Relaxed structures: YbAuSb

Films of YbAuSb with (10-10) faces were cut to different thicknesses. Each has the bulk's composition, and bare surfaces. The in-plane lattice was held at the bulk's, and all atoms relaxed.

YbAuSb (P63mc), relaxed in r2SCAN:
{"group": "P6_3mc", "cell": {"a": 4.669, "c": 7.653}, "sites": [["Au", "2b", "1/3", "2/3", 0.1915], ["Sb", "2b", "1/3", "2/3", 0.7832], ["Yb", "2a", 0, 0, 0.0058]]}

YbAuSb (P63mc), relaxed in PBEsol:
{"group": "P6_3mc", "cell": {"a": 4.656, "c": 7.405}, "sites": [["Au", "2b", "1/3", "2/3", 0.19], ["Sb", "2b", "1/3", "2/3", 0.7845], ["Yb", "2a", 0, 0, 0.006]]}

The (10-10) surface of YbAuSb (P63mc), 4.0 Å film, relaxed in r2SCAN:
6
Lattice="4.6693 0 0 0 7.6529 0 0 0 15.688" pbc="T T F"
Sb 0 4.515 5.975
Yb 2.335 0.687 7.632
Au 0 2.6 7.843
Au 0 6.427 7.845
Yb 2.335 4.513 8.056
Sb 0 0.688 9.713

The (10-10) surface of YbAuSb (P63mc), 4.0 Å film, relaxed in PBEsol:
6
Lattice="4.6556 0 0 0 7.4049 0 0 0 15.688" pbc="T T F"
Sb 0 4.368 5.932
Yb 2.328 0.665 7.652
Au 0 2.516 7.844
Au 0 6.219 7.844
Yb 2.328 4.367 8.036
Sb 0 0.665 9.756

The (10-10) surface of YbAuSb (P63mc), 8.1 Å film, relaxed in r2SCAN:
12
Lattice="4.6693 0 0 0 7.6529 0 0 0 19.7199" pbc="T T F"
Sb 0 5.619 6.446
Au 0 2.957 6.615
Yb 2.335 7.323 7.837
Yb 2.335 3.894 8.069
Sb 0 1.498 8.9
Au 0 5.793 9.251
Au 2.335 1.966 10.469
Sb 2.335 5.324 10.82
Yb 0 0.068 11.651
Yb 0 3.496 11.883
Au 2.335 6.783 13.105
Sb 2.335 1.793 13.274

The (10-10) surface of YbAuSb (P63mc), 8.1 Å film, relaxed in PBEsol:
12
Lattice="4.6556 0 0 0 7.4049 0 0 0 19.7199" pbc="T T F"
Sb 0 5.322 6.422
Au 0 2.57 6.663
Yb 2.328 7.24 7.584
Yb 2.328 3.747 7.91
Sb 0 1.429 9.12
Au 0 5.898 9.152
Au 2.328 2.195 10.567
Sb 2.328 5.131 10.6
Yb 0 0.045 11.81
Yb 0 3.538 12.136
Au 2.328 6.272 13.057
Sb 2.328 1.62 13.298

The (10-10) surface of YbAuSb (P63mc), 12.1 Å film, relaxed in r2SCAN:
18
Lattice="4.6693 0 0 0 7.6529 0 0 0 23.7519" pbc="T T F"
Sb 0 5.537 6.385
Au 0 2.81 6.757
Yb 2.335 7.473 7.571
Yb 2.335 3.998 7.986
Sb 0 1.433 9.09
Au 0 6.101 9.138
Au 2.335 2.18 10.412
Sb 2.335 5.511 10.625
Yb 0 3.67 11.783
Yb 0 7.496 11.969
Sb 2.335 1.685 13.127
Au 2.335 6.006 13.34
Au 0 2.274 14.614
Sb 0 5.26 14.662
Yb 2.335 0.171 15.766
Yb 2.335 3.646 16.181
Au 0 6.636 16.995
Sb 0 1.71 17.367

The (10-10) surface of YbAuSb (P63mc), 12.1 Å film, relaxed in PBEsol:
18
Lattice="4.6556 0 0 0 7.4049 0 0 0 23.7519" pbc="T T F"
Sb 0 5.345 6.397
Au 0 2.58 6.735
Yb 2.328 7.309 7.524
Yb 2.328 3.832 7.915
Au 0 5.918 9.123
Sb 0 1.398 9.175
Au 2.328 2.219 10.458
Sb 2.328 5.292 10.586
Yb 0 3.564 11.827
Yb 0 7.267 11.925
Sb 2.328 1.59 13.166
Au 2.328 5.921 13.294
Au 0 2.215 14.629
Sb 0 5.101 14.576
Yb 2.328 0.13 15.837
Yb 2.328 3.607 16.228
Au 0 6.282 17.017
Sb 0 1.642 17.355

The (10-10) surface of YbAuSb (P63mc), 16.1 Å film, relaxed in r2SCAN:
24
Lattice="4.6693 0 0 0 7.6529 0 0 0 27.7839" pbc="T T F"
Sb 0 5.549 6.373
Au 0 2.859 6.738
Yb 2.335 7.443 7.583
Yb 2.335 3.976 8.051
Sb 0 1.455 9.045
Au 0 6.056 9.132
Au 2.335 2.096 10.486
Sb 2.335 5.568 10.658
Yb 0 3.693 11.675
Yb 0 7.577 11.859
Sb 2.335 1.593 13.236
Au 2.335 6.301 13.355
Au 0 2.474 14.429
Sb 0 5.42 14.548
Yb 2.335 3.751 15.924
Yb 2.335 7.519 16.108
Sb 0 1.741 17.126
Au 0 5.922 17.298
Au 2.335 2.23 18.652
Sb 2.335 5.282 18.739
Yb 0 0.15 19.733
Yb 0 3.617 20.201
Au 2.335 6.685 21.045
Sb 2.335 1.723 21.411

The (10-10) surface of YbAuSb (P63mc), 16.1 Å film, relaxed in PBEsol:
24
Lattice="4.6556 0 0 0 7.4049 0 0 0 27.7839" pbc="T T F"
Sb 0 5.357 6.392
Au 0 2.599 6.729
Yb 2.328 7.328 7.513
Yb 2.328 3.837 7.923
Au 0 5.937 9.112
Sb 0 1.427 9.174
Au 2.328 2.231 10.498
Sb 2.328 5.308 10.578
Yb 0 3.603 11.824
Yb 0 7.295 11.886
Sb 2.328 1.533 13.206
Au 2.328 5.956 13.264
Au 0 2.253 14.52
Sb 0 5.236 14.578
Yb 2.328 3.592 15.898
Yb 2.328 7.306 15.96
Sb 0 1.605 17.206
Au 0 5.934 17.286
Sb 2.328 5.129 18.609
Au 2.328 2.235 18.672
Yb 0 0.135 19.861
Yb 0 3.626 20.271
Au 2.328 6.302 21.055
Sb 2.328 1.654 21.392
